Relaxed structures: AgTeF6

In AgTeF6, every Te atom was replaced by S or Se. Each began in the structure of AgTeF6, and the atoms and the lattice relaxed within its symmetry.

AgTeF6 (Fm-3m), relaxed in MS1 (VASP):
{"group": "Fm-3m", "cell": {"a": 8.628}, "sites": [["Ag", "4a", 0, 0, 0], ["F", "24e", 0, 0, 0.2675], ["Te", "4b", 0, 0, 0.5]]}

AgSF6 (Fm-3m), unstable to distortion according to a learned potential, relaxed in PBEsol (our DFT code):
{"group": "Fm-3m", "cell": {"a": 8.138}, "sites": [["Ag", "4a", 0, 0, 0], ["F", "24e", 0, 0, 0.2861], ["S", "4b", 0, 0, 0.5]]}

AgSF6 (Fm-3m), unstable to distortion according to a learned potential, relaxed in MS1 (VASP):
{"group": "Fm-3m", "cell": {"a": 8.186}, "sites": [["Ag", "4a", 0, 0, 0], ["F", "24e", 0, 0, 0.2849], ["S", "4b", 0, 0, 0.5]]}

AgSF6 (Fm-3m), unstable to distortion according to a learned potential, relaxed in HSE06 (our DFT code):
{"group": "Fm-3m", "cell": {"a": 8.335}, "sites": [["Ag", "4a", 0, 0, 0], ["F", "24e", 0, 0, 0.2962], ["S", "4b", 0, 0, 0.5]]}

AgSF6 (Fm-3m), unstable to distortion according to a learned potential, relaxed in LDA (SIESTA):
{"group": "Fm-3m", "cell": {"a": 7.997}, "sites": [["Ag", "4a", 0, 0, 0], ["F", "24e", 0, 0, 0.2793], ["S", "4b", 0, 0, 0.5]]}

AgSeF6 (Fm-3m), relaxed in PBEsol (our DFT code):
{"group": "Fm-3m", "cell": {"a": 8.267}, "sites": [["Ag", "4a", 0, 0, 0], ["F", "24e", 0, 0, 0.2732], ["Se", "4b", 0, 0, 0.5]]}

AgSeF6 (Fm-3m), relaxed in MS1 (VASP):
{"group": "Fm-3m", "cell": {"a": 8.323}, "sites": [["Ag", "4a", 0, 0, 0], ["F", "24e", 0, 0, 0.2731], ["Se", "4b", 0, 0, 0.5]]}

AgSeF6 (Fm-3m), relaxed in HSE06 (our DFT code):
{"group": "Fm-3m", "cell": {"a": 8.413}, "sites": [["Ag", "4a", 0, 0, 0], ["F", "24e", 0, 0, 0.2822], ["Se", "4b", 0, 0, 0.5]]}

AgSeF6 (Fm-3m), relaxed in LDA (SIESTA):
{"group": "Fm-3m", "cell": {"a": 8.182}, "sites": [["Ag", "4a", 0, 0, 0], ["F", "24e", 0, 0, 0.2659], ["Se", "4b", 0, 0, 0.5]]}

AgSeF6 (Fm-3m), held on the lattice of AgTeF6, relaxed in r2SCAN (our DFT code):
{"group": "Fm-3m", "cell": {"a": 8.602}, "sites": [["Ag", "4a", 0, 0, 0], ["F", "24e", 0, 0, 0.2834], ["Se", "4b", 0, 0, 0.5]]}

AgSeF6 (Fm-3m), held on the lattice of AgTeF6, relaxed in PBEsol (our DFT code):
{"group": "Fm-3m", "cell": {"a": 8.571}, "sites": [["Ag", "4a", 0, 0, 0], ["F", "24e", 0, 0, 0.2811], ["Se", "4b", 0, 0, 0.5]]}

AgSeF6 (Fm-3m), held on the lattice of AgTeF6, relaxed in MS1 (VASP):
{"group": "Fm-3m", "cell": {"a": 8.625}, "sites": [["Ag", "4a", 0, 0, 0], ["F", "24e", 0, 0, 0.2808], ["Se", "4b", 0, 0, 0.5]]}

AgSeF6 (Fm-3m), held on the lattice of AgTeF6, relaxed in HSE06 (our DFT code):
{"group": "Fm-3m", "cell": {"a": 8.731}, "sites": [["Ag", "4a", 0, 0, 0], ["F", "24e", 0, 0, 0.2906], ["Se", "4b", 0, 0, 0.5]]}

AgSeF6 (Fm-3m), held on the lattice of AgTeF6, relaxed in LDA (SIESTA):
{"group": "Fm-3m", "cell": {"a": 8.473}, "sites": [["Ag", "4a", 0, 0, 0], ["F", "24e", 0, 0, 0.2716], ["Se", "4b", 0, 0, 0.5]]}
